Relaxed structures: HgSe

Shear strain was applied to HgSe between [11-20] and [1-100]. The strain is the decrease of the right angle between them, in hundredths of a radian. Only the atoms relaxed in the strained cells.

HgSe (P3221), +1.2% shear strain between [11-20] and [1-100], relaxed in r2SCAN+D3(BJ) (VASP) (doubtful: two programs disagree under rev-vdW-DF2):
6
Lattice="2.1821 3.7535 0 2.1372 -3.7276 0 0 0 -9.8136" pbc="T T T"
Se 3.217 1.938 -8.18
Hg 2.797 -2.591 -6.543
Se 2.213 0.004 -4.903
Hg 0.647 -1.126 -3.272
Se 1.071 1.832 -1.637
Hg 3.013 0.02 0.001

HgSe (P3221), +1.2% shear strain between [11-20] and [1-100], relaxed in rev-vdW-DF2 (VASP) (doubtful: two programs disagree under rev-vdW-DF2):
6
Lattice="2.1812 3.7521 0 2.1364 -3.7262 0 0 0 -9.833" pbc="T T T"
Hg 2.94 0.018 -9.831
Se 3.187 1.99 -8.196
Hg 0.696 1.199 -6.556
Se 2.273 0.005 -4.912
Hg 0.681 -1.187 -3.279
Se 1.039 1.779 -1.641

HgSe (P3221), +1.2% shear strain between [11-20] and [1-100], relaxed in r2SCAN+rVV10 (VASP):
6
Lattice="2.1797 3.7494 0 2.1348 -3.7235 0 0 0 -9.8189" pbc="T T T"
Se 3.21 1.944 -8.184
Hg 2.8 -2.578 -6.546
Se 2.22 0.004 -4.906
Hg 0.651 -1.134 -3.273
Se 1.065 1.823 -1.638
Hg 2.999 0.02 0.001

HgSe (P3221), +2.4% shear strain between [11-20] and [1-100], relaxed in r2SCAN+D3(BJ) (VASP) (doubtful: two programs disagree under rev-vdW-DF2):
6
Lattice="2.2045 3.7665 0 2.1147 -3.7147 0 0 0 -9.8136" pbc="T T T"
Hg 3.014 0.04 -9.812
Se 3.222 1.959 -8.181
Hg 2.781 -2.573 -6.543
Se 2.213 0.008 -4.9
Hg 0.64 -1.121 -3.272
Se 1.088 1.841 -1.639

HgSe (P3221), +2.4% shear strain between [11-20] and [1-100], relaxed in rev-vdW-DF2 (VASP) (doubtful: two programs disagree under rev-vdW-DF2):
6
Lattice="2.2037 3.765 0 2.1139 -3.7132 0 0 0 -9.833" pbc="T T T"
Hg 2.941 0.037 -9.829
Se 3.192 2.011 -8.199
Hg 2.818 -2.509 -6.558
Se 2.273 0.011 -4.907
Hg 0.673 -1.181 -3.28
Se 1.055 1.788 -1.644

HgSe (P3221), +2.4% shear strain between [11-20] and [1-100], relaxed in r2SCAN+rVV10 (VASP):
6
Lattice="2.2021 3.7623 0 2.1124 -3.7106 0 0 0 -9.8189" pbc="T T T"
Hg 2.999 0.04 -9.817
Se 3.214 1.965 -8.186
Hg 2.784 -2.56 -6.547
Se 2.22 0.008 -4.902
Hg 0.645 -1.129 -3.274
Se 1.082 1.831 -1.641

HgSe (P3221), +3.6% shear strain between [11-20] and [1-100], relaxed in r2SCAN+D3(BJ) (VASP) (doubtful: two programs disagree under rev-vdW-DF2):
6
Lattice="2.227 3.7795 0 2.0923 -3.7017 0 0 0 -9.8136" pbc="T T T"
Hg 3.015 0.061 -9.812
Se 3.226 1.98 -8.182
Hg 2.765 -2.555 -6.544
Se 2.213 0.012 -4.896
Hg 0.634 -1.115 -3.272
Se 1.106 1.85 -1.642

HgSe (P3221), +3.6% shear strain between [11-20] and [1-100], relaxed in rev-vdW-DF2 (VASP) (doubtful: two programs disagree under rev-vdW-DF2):
6
Lattice="2.2261 3.778 0 2.0915 -3.7003 0 0 0 -9.833" pbc="T T T"
Hg 2.942 0.056 -9.827
Se 3.198 2.031 -8.2
Hg 2.803 -2.491 -6.559
Se 2.272 0.016 -4.903
Hg 0.666 -1.175 -3.28
Se 1.072 1.796 -1.646

HgSe (P3221), +3.6% shear strain between [11-20] and [1-100], relaxed in r2SCAN+rVV10 (VASP):
6
Lattice="2.2245 3.7753 0 2.09 -3.6976 0 0 0 -9.8189" pbc="T T T"
Hg 3 0.06 -9.817
Se 3.219 1.986 -8.187
Hg 2.768 -2.542 -6.548
Se 2.219 0.012 -4.898
Hg 0.638 -1.123 -3.274
Se 1.099 1.84 -1.643
